Crystal record: Ca2OTe (R-3m)

The starting structure is that of CaO (Fm-3m), with half of the O replaced by Te in one ordered arrangement.

We optimised the atoms and lattice with plane-wave PBE in VASP, keeping the symmetry. We then ran the hybrid HSE06@PBE (GPAW) and r2SCAN (VASP) on the result. For comparison we relaxed it with the machine-learned potential SevenNet-0.

Computing times, on virtual CPUs of a shared server
Method | k-points | One run
PBE (VASP) | 10×10×10 | not given
r2SCAN (VASP) | 10×10×10 | not given
HSE06@PBE (GPAW) | 6×6×6 | 15 min on 4 CPUs
SevenNet-0 | n/a | under 1 s on 1 CPU
One run is the wall time to compute the 4-atom cell from scratch, at fixed geometry with those k-points, plus any analysis of its bands, orbitals and charges, which differs between methods.

A machine-learned potential finds that this structure, once disturbed, distorts and gains at least 140 meV per atom. Spin-orbit coupling is left out of the properties listed below, though the crystal holds Te.

The crystal is trigonal (R-3m). Its primitive cell in POSCAR format:
Ca2OTe
1.0
1.9592 3.3935 0
-1.9592 3.3935 0
0 -2.2623 6.7169
O Ca Te
1 2 1
Direct
0 0 0
0.2687 0.2687 0.8062
0.7313 0.7313 0.1938
0.5 0.5 0.5

Ca has 3 O at 2.61 and 3 Te at 3.06 Å.

At 0 K, SevenNet-0 finds it unstable against strain.

Property | Method and value
Band gap (eV) | PBE gives 0.67, HSE06@PBE gives 1.31, r2SCAN gives 1.02
Formation energy (eV/atom) | PBE gives −1.981, SevenNet-0 gives −2.011
Volume per atom (Å³) | PBE gives 22.33, SevenNet-0 gives 22.88
Harmonic-mean hole mass (m_e) | PBE gives 0.35

In PBE the gap is direct; the valence edge is mainly Te p; the conduction edge is mainly Ca s and O s.